Relaxed structures: Ge

In pure Ge, every Ge atom was replaced by Si or Sn. Each began in the structure of Ge, and the atoms and the lattice relaxed within its symmetry.

Ge (Fd-3m), relaxed in LDA (VASP):
{"group": "Fd-3m", "origin": 2, "cell": {"a": 5.625}, "sites": [["Ge", "8b", 0.125, 0.125, 0.625]]}

Si (Fd-3m), relaxed in LDA (VASP):
{"group": "Fd-3m", "origin": 2, "cell": {"a": 5.413}, "sites": [["Si", "8b", 0.125, 0.125, 0.625]]}
